Relaxed structures: MnCo2NiAl4

The Co and Ni atoms of MnCo2NiAl4 were arranged in different patterns on the sites that they share. All patterns used one cell of 16 atoms with 6 of these sites, and the atoms and the lattice relaxed.

MnCo2NiAl4 (Pmmm), Pmmm order, spin-polarized, relaxed in PBEsol (Quantum ESPRESSO):
{"group": "Pmmm", "cell": {"a": 2.821, "b": 5.672, "c": 5.785}, "sites": [["Al", "4u", 0, 0.251, 0.2445], ["Co", "1b", 0.5, 0, 0], ["Co", "1f", 0.5, 0.5, 0], ["Mn", "1h", 0.5, 0.5, 0.5], ["Ni", "1d", 0.5, 0, 0.5]]}

MnCo2NiAl4 (Pmmm), P4/mmm order, spin-polarized, relaxed in PBEsol (Quantum ESPRESSO):
{"group": "Pmmm", "cell": {"a": 2.811, "b": 5.743, "c": 5.744}, "sites": [["Al", "4u", 0, 0.2498, 0.2501], ["Co", "1b", 0.5, 0, 0], ["Co", "1h", 0.5, 0.5, 0.5], ["Mn", "1d", 0.5, 0, 0.5], ["Ni", "1f", 0.5, 0.5, 0]]}

MnCo2NiAl4 (Cmmm), Cmmm order with 43% unlike pairs, spin-polarized, relaxed in PBEsol (Quantum ESPRESSO):
{"group": "Cmmm", "cell": {"a": 5.643, "b": 11.402, "c": 5.76}, "sites": [["Al", "16r", 0.2461, 0.1255, 0.2475], ["Co", "2a", 0, 0, 0], ["Co", "2d", 0, 0, 0.5], ["Co", "4i", 0, 0.2519, 0], ["Mn", "4j", 0, 0.2524, 0.5], ["Ni", "2b", 0, 0.5, 0], ["Ni", "2c", 0, 0.5, 0.5]]}
